HfZrCo2Pd2Zn2 (P-4m2)

HfZrCo2Pd2Zn2 was modelled from ZrCoNiZn (F-43m) by replacing 50% of the Zr by Hf in an ordered pattern, then replacing Ni by Pd.

How was it computed?
We optimised the atoms and lattice with plane-wave PBEsol in our DFT code, keeping the symmetry. We then ran the hybrid HSE06 (our DFT code) and the hybrid HISS (our DFT code) on the result. For comparison we relaxed it with the machine-learned potential SevenNet-l3i5.

Computing times, on virtual CPUs of a shared AMD EPYC server
Method | k-points | One run
PBEsol (our DFT code) | 9×9×7 | 64 s on 1 CPU
r2SCAN (VASP) | 9×9×7 | not given
TM (VASP) | 9×9×7 | not given
HSE06 (our DFT code) | 7×7×6 | 67 s on 6 CPUs
HISS (our DFT code) | 7×7×6 | 2 min on 6 CPUs
SevenNet-l3i5 | n/a | under 1 s on 1 CPU
PBEsol+DMFT (w2dynamics) | 8×8×6 | not given
One run is the wall time to compute the 8-atom cell from scratch, at fixed geometry with those k-points, plus any analysis of its bands, orbitals and charges, which differs between methods. DMFT's k-points and times are for primitive cells, which can have fewer atoms, and one run covers its bands and all the iterations of its loop.

The properties listed below are for a state with no moment on Co. HSE06 tends to make a metal's bands too wide and its moments too large, so a GGA is often nearer to measurement. HISS tends to make a metal's bands too wide and its moments too large, so a GGA is often nearer to measurement. HISS is a doubly range-separated hybrid on PBE, with exact exchange only at middle range. The density of states is a broadened average over interpolated bands, and can be 20% or more from the value at the Fermi level itself.

What does the calculation predict?
Method | Formation energy (eV/atom) | Volume per atom (Å³) | Density of states at E_F (states/eV per atom)
PBEsol | −0.432 | 14.52 | 0.63
HSE06 | n/a | n/a | 0.43
SevenNet-l3i5 | −0.475 | 15.28 | n/a
HISS | n/a | n/a | 0.41

It has no band gap in PBEsol. It has none in HSE06 or HISS either. Dynamical mean-field theory (PBEsol+DMFT in w2dynamics; U = 7.3 eV and J = 0.88 eV on Co d; U = 5.1 eV and J = 0.7 eV on Pd d) describes the paramagnet at 600 K. Such results depend on U and J. The paramagnet is a Fermi liquid. It has a mass enhancement of 1.4 and no large unscreened d moment.

What is known of its stability?
At 0 K, SevenNet-l3i5 finds it unstable, with imaginary vibration at the zone centre (down to 38i cm⁻¹).

Where are the atoms?
The crystal is tetragonal (P-4m2). Its primitive cell in extended XYZ format, in Å:
8
Lattice="-3.143 0 3.143 3.143 0 3.143 0 5.8799 0" pbc="T T T"
Co 1.571 4.419 1.571
Co -1.571 1.461 1.571
Pd 1.571 1.459 1.571
Pd -1.571 4.421 1.571
Zn 0 2.94 0
Zn 0 0 3.143
Hf 0 0 0
Zr 0 2.94 3.143